Tetragonal LiSrMn2F8 from first principles

The starting structure is that of NaEuCu2F8 (I422), with Cu replaced by Mn, Na replaced by Li, and Eu replaced by Sr.

VASP relaxed the atoms and the lattice in PBE+U, with PBE PAW potentials (Li_sv, F, Mn_pv, Sr_sv), a 520 eV cutoff, Gaussian smearing of 0.05 eV, U = 3.9 eV on Mn d and 6×6×6 k-points along the computed cell's own vectors. r2SCAN was run once at that geometry, with no U, from the same starting spins. The spins are collinear and spin–orbit coupling is left out, so no moment has an orbital part. An atom's moment is the part within a sphere round it, so the atoms' moments needn't add up to the cell's. In a test, such moments on V to Ni lay typically 0.2 to 0.4 μB from measured ordered moments. In a test, a search of spin orders like the one below ended with antiparallel spins for three in four known antiferromagnets, and with parallel ones for seven in eight ferromagnets.

Computing times, on virtual CPUs of a shared server
Method | k-points | Work | Runs | Total CPU time
PBE+U (VASP) | 6×6×6 | 1 cell of 12 atoms, relaxed | 8 | 3.1 h
r2SCAN (VASP) | 6×6×6 | 1 cell of 12 atoms, fixed geometry | 1 | 41 min
A total includes any relaxation, mostly from another method's geometry, and further runs for band edges, spin states, other properties or references, whose cells and meshes can differ.

A machine-learned potential finds that the relaxed structure, once disturbed, distorts and gains about 60 meV per atom or more. In a metal, r2SCAN tends to overstate moments. The PBE+U formation energy is against the pure elements, each relaxed by the same method but with no U on Mn. It includes the fitted corrections of Wang et al. (2021) that the Materials Project uses: −0.462 eV for each F and −1.668 eV for each Mn. In a test on known compounds, such values lay typically 0.05 eV per atom from measured enthalpies, and over 0.18 in one case of ten. It doesn't show whether the crystal is stable against other compounds.

The crystal is tetragonal (I422). Its 12-atom cell in JSON:
{"lattice_angstrom": [[-2.731, 2.731, 5.4227], [2.731, -2.731, 5.4227], [2.731, 2.731, -5.4227]], "species": ["Li", "F", "F", "F", "F", "F", "F", "F", "F", "Mn", "Mn", "Sr"], "fractional": [[0.5, 0.5, 0.0], [0.4475, 0.3256, 0.5161], [0.8094, 0.9314, 0.4839], [0.3256, 0.8094, 0.878], [0.1906, 0.6744, 0.122], [0.9314, 0.4475, 0.122], [0.5525, 0.0686, 0.878], [0.0686, 0.1906, 0.5161], [0.6744, 0.5525, 0.4839], [0.75, 0.25, 0.5], [0.25, 0.75, 0.5], [0.0, 0.0, 0.0]]}

Spin moments in μB, in the same order of atoms:
PBE+U: 0.00 −0.01 −0.01 0.01 0.01 0.01 0.01 −0.01 −0.01 4.32 −4.32 0.00
r2SCAN: 0.00 0.01 0.01 −0.01 −0.01 −0.01 −0.01 0.01 0.01 4.21 −4.21 0.00

Net spin moment of the 12-atom cell: PBE+U gives 0.00 μB, r2SCAN gives 0.00 μB
Formation energy: PBE+U gives −3.171 eV/atom
Volume: PBE+U gives 13.48 Å³ per atom

In PBE+U the state given has antiparallel spins that cancel, and no gap or one of under 0.1 eV. Its spins started with sizes of 5 μB on Mn. The crystal was first relaxed from a start with parallel spins, and two other patterns of signs were then tried at that geometry. The lower lay 5 meV per atom of Mn below the first state, so it was relaxed in its turn and is the one given. The first had parallel spins, with a net moment of 9.00 μB for this cell. So small a difference leaves the true order open. The relaxation kept the symmetry of the atoms and their starting spins. Any distortions of under 0.02 Å were then averaged out.